Relaxed structures: Li2TlAsI6

A uniaxial stress strained Li2TlAsI6 along [0001]. Positive strain is tensile. Indices refer to the conventional cell of the ordered crystal (R-3). The atoms and the rest of the lattice relaxed, so that the only stress is the imposed one.

Li2TlAsI6 (R-3), relaxed in WC (GPAW):
{"group": "R-3", "cell": {"a": 7.227, "c": 23.964}, "sites": [["As", "3b", 0, 0, 0.5], ["I", "18f", 0.0053, 0.6796, 0.4311], ["Li", "6c", 0, 0, 0.1662], ["Tl", "3a", 0, 0, 0]]}

Li2TlAsI6 (R-3), relaxed in r2SCAN+SOC (our DFT code):
{"group": "R-3", "cell": {"a": 7.371, "c": 24.155}, "sites": [["As", "3b", 0, 0, 0.5], ["I", "18f", 0.0061, 0.3234, 0.4312], ["Li", "6c", 0, 0, 0.1678], ["Tl", "3a", 0, 0, 0]]}

Li2TlAsI6 (R-3), relaxed in MS-B86bl (VASP):
{"group": "R-3", "cell": {"a": 7.479, "c": 25.011}, "sites": [["As", "3b", 0, 0, 0.5], ["I", "18f", 0.0018, 0.3175, 0.566], ["Li", "6c", 0, 0, 0.1712], ["Tl", "3a", 0, 0, 0]]}

Li2TlAsI6 (R-3), relaxed in optB88-vdW (CP2K):
{"group": "R-3", "cell": {"a": 7.394, "c": 23.885}, "sites": [["As", "3b", 0, 0, 0.5], ["I", "18f", 0.0028, 0.3514, 0.0959], ["Li", "6c", 0, 0, 0.1662], ["Tl", "3a", 0, 0, 0]]}

Li2TlAsI6 (R-3), -1% uniaxial strain along [0001], relaxed in r2SCAN (our DFT code):
{"group": "R-3", "cell": {"a": 7.378, "c": 24.053}, "sites": [["As", "3b", 0, 0, 0.5], ["I", "18f", 0.0072, 0.3234, 0.4311], ["Li", "6c", 0, 0, 0.1679], ["Tl", "3a", 0, 0, 0]]}

Li2TlAsI6 (R-3), -1% uniaxial strain along [0001], relaxed in PBEsol (our DFT code):
{"group": "R-3", "cell": {"a": 7.223, "c": 23.646}, "sites": [["As", "3b", 0, 0, 0.5], ["I", "18f", 0.0067, 0.6585, 0.0973], ["Li", "6c", 0, 0, 0.166], ["Tl", "3a", 0, 0, 0]]}

Li2TlAsI6 (R-3), -1% uniaxial strain along [0001], relaxed in WC (GPAW):
{"group": "R-3", "cell": {"a": 7.24, "c": 23.723}, "sites": [["As", "3b", 0, 0, 0.5], ["I", "18f", 0.0067, 0.3261, 0.4306], ["Li", "6c", 0, 0, 0.1661], ["Tl", "3a", 0, 0, 0]]}

Li2TlAsI6 (R-3), -1% uniaxial strain along [0001], relaxed in r2SCAN+SOC (our DFT code):
{"group": "R-3", "cell": {"a": 7.385, "c": 23.909}, "sites": [["As", "3b", 0, 0, 0.5], ["I", "18f", 0.0073, 0.3236, 0.4306], ["Li", "6c", 0, 0, 0.1679], ["Tl", "3a", 0, 0, 0]]}

Li2TlAsI6 (R-3), -1% uniaxial strain along [0001], relaxed in HSE06 (VASP):
{"group": "R-3", "cell": {"a": 7.341, "c": 24.478}, "sites": [["As", "3b", 0, 0, 0.5], ["I", "18f", 0.0042, 0.6828, 0.4331], ["Li", "6c", 0, 0, 0.1682], ["Tl", "3a", 0, 0, 0]]}

Li2TlAsI6 (R-3), -1% uniaxial strain along [0001], relaxed in optB88-vdW (CP2K):
{"group": "R-3", "cell": {"a": 7.41, "c": 23.643}, "sites": [["As", "3b", 0, 0, 0.5], ["I", "18f", 0.0027, 0.3527, 0.0953], ["Li", "6c", 0, 0, 0.1664], ["Tl", "3a", 0, 0, 0]]}

Li2TlAsI6 (R-3), +1% uniaxial strain along [0001], relaxed in r2SCAN (our DFT code):
{"group": "R-3", "cell": {"a": 7.353, "c": 24.538}, "sites": [["As", "3b", 0, 0, 0.5], ["I", "18f", 0.0048, 0.323, 0.4322], ["Li", "6c", 0, 0, 0.1677], ["Tl", "3a", 0, 0, 0]]}

Li2TlAsI6 (R-3), +1% uniaxial strain along [0001], relaxed in PBEsol (our DFT code):
{"group": "R-3", "cell": {"a": 7.197, "c": 24.124}, "sites": [["As", "3b", 0, 0, 0.5], ["I", "18f", 0.0055, 0.6794, 0.4317], ["Li", "6c", 0, 0, 0.1662], ["Tl", "3a", 0, 0, 0]]}

Li2TlAsI6 (R-3), +1% uniaxial strain along [0001], relaxed in WC (GPAW):
{"group": "R-3", "cell": {"a": 7.215, "c": 24.202}, "sites": [["As", "3b", 0, 0, 0.5], ["I", "18f", 0.004, 0.3254, 0.4316], ["Li", "6c", 0, 0, 0.1664], ["Tl", "3a", 0, 0, 0]]}

Li2TlAsI6 (R-3), +1% uniaxial strain along [0001], relaxed in r2SCAN+SOC (our DFT code):
{"group": "R-3", "cell": {"a": 7.359, "c": 24.392}, "sites": [["As", "3b", 0, 0, 0.5], ["I", "18f", 0.005, 0.3232, 0.4317], ["Li", "6c", 0, 0, 0.1677], ["Tl", "3a", 0, 0, 0]]}

Li2TlAsI6 (R-3), +1% uniaxial strain along [0001], relaxed in HSE06 (VASP):
{"group": "R-3", "cell": {"a": 7.317, "c": 24.973}, "sites": [["As", "3b", 0, 0, 0.5], ["I", "18f", 0.002, 0.6811, 0.4342], ["Li", "6c", 0, 0, 0.1679], ["Tl", "3a", 0, 0, 0]]}

Li2TlAsI6 (R-3), +1% uniaxial strain along [0001], relaxed in optB88-vdW (CP2K):
{"group": "R-3", "cell": {"a": 7.38, "c": 24.12}, "sites": [["As", "3b", 0, 0, 0.5], ["I", "18f", 0.003, 0.3502, 0.0964], ["Li", "6c", 0, 0, 0.1661], ["Tl", "3a", 0, 0, 0]]}

Li2TlAsI6 (R-3), +2% uniaxial strain along [0001], relaxed in r2SCAN (our DFT code):
{"group": "R-3", "cell": {"a": 7.341, "c": 24.781}, "sites": [["As", "3b", 0, 0, 0.5], ["I", "18f", 0.0038, 0.3228, 0.4327], ["Li", "6c", 0, 0, 0.1676], ["Tl", "3a", 0, 0, 0]]}

Li2TlAsI6 (R-3), +2% uniaxial strain along [0001], relaxed in PBEsol (our DFT code):
{"group": "R-3", "cell": {"a": 7.186, "c": 24.363}, "sites": [["As", "3b", 0, 0, 0.5], ["I", "18f", 0.0042, 0.3258, 0.4322], ["Li", "6c", 0, 0, 0.1663], ["Tl", "3a", 0, 0, 0]]}

Li2TlAsI6 (R-3), +2% uniaxial strain along [0001], relaxed in WC (GPAW):
{"group": "R-3", "cell": {"a": 7.203, "c": 24.442}, "sites": [["As", "3b", 0, 0, 0.5], ["I", "18f", 0.0028, 0.3251, 0.4321], ["Li", "6c", 0, 0, 0.1665], ["Tl", "3a", 0, 0, 0]]}

Li2TlAsI6 (R-3), +2% uniaxial strain along [0001], relaxed in r2SCAN+SOC (our DFT code):
{"group": "R-3", "cell": {"a": 7.347, "c": 24.633}, "sites": [["As", "3b", 0, 0, 0.5], ["I", "18f", 0.0038, 0.323, 0.4322], ["Li", "6c", 0, 0, 0.1676], ["Tl", "3a", 0, 0, 0]]}

Li2TlAsI6 (R-3), +2% uniaxial strain along [0001], relaxed in MS-B86bl (VASP):
{"group": "R-3", "cell": {"a": 7.453, "c": 25.556}, "sites": [["As", "3b", 0, 0, 0.5], ["I", "18f", 0.0016, 0.3184, 0.565], ["Li", "6c", 0, 0, 0.1667], ["Tl", "3a", 0, 0, 0]]}

Li2TlAsI6 (R-3), +2% uniaxial strain along [0001], relaxed in HSE06 (VASP):
{"group": "R-3", "cell": {"a": 7.306, "c": 25.22}, "sites": [["As", "3b", 0, 0, 0.5], ["I", "18f", 0.001, 0.3207, 0.4347], ["Li", "6c", 0, 0, 0.1678], ["Tl", "3a", 0, 0, 0]]}

Li2TlAsI6 (R-3), +2% uniaxial strain along [0001], relaxed in optB88-vdW (CP2K):
{"group": "R-3", "cell": {"a": 7.366, "c": 24.359}, "sites": [["As", "3b", 0, 0, 0.5], ["I", "18f", 0.0032, 0.6541, 0.097], ["Li", "6c", 0, 0, 0.166], ["Tl", "3a", 0, 0, 0]]}

Li2TlAsI6 (R-3), +2% uniaxial strain along [0001], other dimensions held, relaxed in r2SCAN (our DFT code):
{"group": "R-3", "cell": {"a": 7.364, "c": 24.781}, "sites": [["As", "3b", 0, 0, 0.5], ["I", "18f", 0.0032, 0.3221, 0.4328], ["Li", "6c", 0, 0, 0.1679], ["Tl", "3a", 0, 0, 0]]}

Li2TlAsI6 (R-3), +2% uniaxial strain along [0001], other dimensions held, relaxed in PBEsol (our DFT code):
{"group": "R-3", "cell": {"a": 7.21, "c": 24.363}, "sites": [["As", "3b", 0, 0, 0.5], ["I", "18f", 0.0035, 0.325, 0.4323], ["Li", "6c", 0, 0, 0.1665], ["Tl", "3a", 0, 0, 0]]}

Li2TlAsI6 (R-3), +2% uniaxial strain along [0001], other dimensions held, relaxed in WC (GPAW):
{"group": "R-3", "cell": {"a": 7.228, "c": 24.442}, "sites": [["As", "3b", 0, 0, 0.5], ["I", "18f", 0.002, 0.3243, 0.4323], ["Li", "6c", 0, 0, 0.1668], ["Tl", "3a", 0, 0, 0]]}

Li2TlAsI6 (R-3), +2% uniaxial strain along [0001], other dimensions held, relaxed in r2SCAN+SOC (our DFT code):
{"group": "R-3", "cell": {"a": 7.372, "c": 24.633}, "sites": [["As", "3b", 0, 0, 0.5], ["I", "18f", 0.0033, 0.3223, 0.4323], ["Li", "6c", 0, 0, 0.1679], ["Tl", "3a", 0, 0, 0]]}

Li2TlAsI6 (R-3), +2% uniaxial strain along [0001], other dimensions held, relaxed in HSE06 (VASP):
{"group": "R-3", "cell": {"a": 7.328, "c": 25.22}, "sites": [["As", "3b", 0, 0, 0.5], ["I", "18f", 0.0005, 0.6805, 0.4348], ["Li", "6c", 0, 0, 0.168], ["Tl", "3a", 0, 0, 0]]}

Li2TlAsI6 (R-3), +2% uniaxial strain along [0001], other dimensions held, relaxed in optB88-vdW (CP2K):
{"group": "R-3", "cell": {"a": 7.394, "c": 24.359}, "sites": [["As", "3b", 0, 0, 0.5], ["I", "18f", 0.0039, 0.3493, 0.0971], ["Li", "6c", 0, 0, 0.1663], ["Tl", "3a", 0, 0, 0]]}
